Relaxed structures: YScInN3

Films of YScInN3 with (010) faces were cut to different thicknesses. Each has the bulk's composition, and bare surfaces. Indices refer to the conventional cell of the ordered crystal (Imm2). The in-plane lattice was held at the bulk's, and all atoms relaxed.

The (010) surface of YScInN3 (Imm2), 7.1 Å film, relaxed in r2SCAN (VASP):
18
Lattice="9.8916 0 0 0 3.3268 0 0 0 17.7459" pbc="T T F"
N 9.811 0 6.519
In 1.631 1.663 6.548
Y 4.944 1.663 6.54
N 3.254 0 6.567
N 6.676 0 6.561
Sc 8.262 1.663 6.634
Y 0.075 0 8.873
Sc 3.269 0 8.873
In 6.611 0 8.873
N 1.743 1.663 8.873
N 4.839 1.663 8.873
N 8.278 1.663 8.873
Sc 8.262 1.663 11.112
N 3.254 0 11.179
N 6.676 0 11.185
N 9.811 0 11.227
In 1.631 1.663 11.198
Y 4.944 1.663 11.206

The (010) surface of YScInN3 (Imm2), 9.5 Å film, relaxed in r2SCAN (VASP):
24
Lattice="9.8916 0 0 0 3.3268 0 0 0 20.1188" pbc="T T F"
N 6.677 0 6.51
Y 4.946 1.663 6.497
N 3.232 0 6.6
N 9.831 0 6.574
In 1.61 1.663 6.598
Sc 8.277 1.663 6.638
Sc 3.275 0 8.843
In 6.625 0 8.809
N 4.84 1.663 8.796
N 8.26 1.663 8.845
Y 0.037 0 8.953
N 1.739 1.663 8.963
N 6.685 0 11.155
Y 4.983 1.663 11.166
N 3.314 0 11.274
N 9.786 0 11.323
In 1.679 1.663 11.31
Sc 8.221 1.663 11.275
Sc 3.332 0 13.481
In 6.555 0 13.521
N 4.885 1.663 13.545
N 8.178 1.663 13.519
Y 0.001 0 13.621
N 1.731 1.663 13.608
